Relaxed structures: Al4N3P

In Al4N3P, one P atom in 4 was replaced by Ge, Se or Te. All runs used one cell of 32 atoms, in which the atoms and the lattice relaxed.

Ge substituting for P in Al4N3P (P3m1), 1 in 4, relaxed in r2SCAN (VASP):
{"group": "P3m1", "cell": {"a": 6.46, "c": 11.003}, "sites": [["Al", "1a", 0, 0, 0.5095], ["Al", "1a", 0, 0, 0.9605], ["Al", "1c", "2/3", "1/3", 0.2927], ["Al", "1c", "2/3", "1/3", 0.7339], ["Al", "3d", 0.0007, 0.5003, 0.5114], ["Al", "3d", 0.0125, 0.5063, 0.9527], ["Al", "3d", 0.1664, 0.3327, 0.7327], ["Al", "3d", 0.1668, 0.3337, 0.2879], ["Ge", "1c", "2/3", "1/3", 0.0734], ["N", "1a", 0, 0, 0.3369], ["N", "1a", 0, 0, 0.7868], ["N", "1c", "2/3", "1/3", 0.5604], ["N", "3d", 0.0012, 0.5006, 0.7808], ["N", "3d", 0.0023, 0.5011, 0.3389], ["N", "3d", 0.1659, 0.3319, 0.5608], ["P", "3d", 0.1665, 0.3331, 0.07]]}

Se substituting for P in Al4N3P (P3m1), 1 in 4, relaxed in r2SCAN (VASP):
{"group": "P3m1", "cell": {"a": 6.518, "c": 10.862}, "sites": [["Al", "1a", 0, 0, 0.5126], ["Al", "1a", 0, 0, 0.9617], ["Al", "1c", "2/3", "1/3", 0.2887], ["Al", "1c", "2/3", "1/3", 0.735], ["Al", "3d", 0.0412, 0.5206, 0.9566], ["Al", "3d", 0.1651, 0.3301, 0.2888], ["Al", "3d", 0.1674, 0.3349, 0.7346], ["Al", "3d", 0.5005, 0.001, 0.5112], ["N", "1a", 0, 0, 0.3399], ["N", "1a", 0, 0, 0.7859], ["N", "1c", "2/3", "1/3", 0.5591], ["N", "3d", 0.1668, 0.3337, 0.5601], ["N", "3d", 0.5008, 0.0016, 0.3353], ["N", "3d", 0.5011, 0.0022, 0.7821], ["P", "3d", 0.1627, 0.3254, 0.0743], ["Se", "1c", "2/3", "1/3", 0.048]]}

Se substituting for P in Al4N3P (P3m1), 1 in 4, relaxed in PBEsol (VASP):
{"group": "P3m1", "cell": {"a": 6.482, "c": 10.977}, "sites": [["Al", "1a", 0, 0, 0.5133], ["Al", "1a", 0, 0, 0.9604], ["Al", "1c", "2/3", "1/3", 0.288], ["Al", "1c", "2/3", "1/3", 0.7335], ["Al", "3d", 0.0493, 0.5246, 0.9531], ["Al", "3d", 0.1648, 0.3296, 0.2914], ["Al", "3d", 0.1677, 0.3354, 0.7336], ["Al", "3d", 0.5008, 0.0016, 0.5114], ["N", "1a", 0, 0, 0.3422], ["N", "1a", 0, 0, 0.786], ["N", "1c", "2/3", "1/3", 0.5587], ["N", "3d", 0.1668, 0.3336, 0.5601], ["N", "3d", 0.5009, 0.0017, 0.3364], ["N", "3d", 0.5017, 0.0034, 0.7799], ["P", "3d", 0.1623, 0.3246, 0.0788], ["Se", "1c", "2/3", "1/3", 0.044]]}

Te substituting for P in Al4N3P (P3m1), 1 in 4, relaxed in r2SCAN (VASP):
{"group": "P3m1", "cell": {"a": 6.477, "c": 11.092}, "sites": [["Al", "1a", 0, 0, 0.5114], ["Al", "1a", 0, 0, 0.9656], ["Al", "1c", "2/3", "1/3", 0.3007], ["Al", "1c", "2/3", "1/3", 0.7299], ["Al", "3d", 0.0003, 0.5001, 0.5132], ["Al", "3d", 0.0688, 0.5344, 0.9441], ["Al", "3d", 0.1654, 0.3307, 0.2921], ["Al", "3d", 0.1668, 0.3337, 0.7317], ["N", "1a", 0, 0, 0.3421], ["N", "1a", 0, 0, 0.7904], ["N", "1c", "2/3", "1/3", 0.5565], ["N", "3d", 0.0009, 0.5004, 0.3405], ["N", "3d", 0.1656, 0.3313, 0.5606], ["N", "3d", 0.5028, 0.0056, 0.7745], ["P", "3d", 0.1651, 0.3301, 0.0804], ["Te", "1c", "2/3", "1/3", 0.0521]]}

Te substituting for P in Al4N3P (P3m1), 1 in 4, relaxed in PBEsol (VASP):
{"group": "P3m1", "cell": {"a": 6.467, "c": 11.155}, "sites": [["Al", "1a", 0, 0, 0.5116], ["Al", "1a", 0, 0, 0.963], ["Al", "1c", "2/3", "1/3", 0.3024], ["Al", "1c", "2/3", "1/3", 0.7289], ["Al", "3d", 0.0008, 0.5004, 0.5132], ["Al", "3d", 0.0674, 0.5337, 0.9431], ["Al", "3d", 0.1654, 0.3307, 0.2928], ["Al", "3d", 0.1666, 0.3331, 0.7313], ["N", "1a", 0, 0, 0.3426], ["N", "1a", 0, 0, 0.7888], ["N", "1c", "2/3", "1/3", 0.5559], ["N", "3d", 0.0014, 0.5007, 0.3409], ["N", "3d", 0.1658, 0.3315, 0.5606], ["N", "3d", 0.5029, 0.0058, 0.7741], ["P", "3d", 0.1647, 0.3294, 0.0812], ["Te", "1c", "2/3", "1/3", 0.055]]}
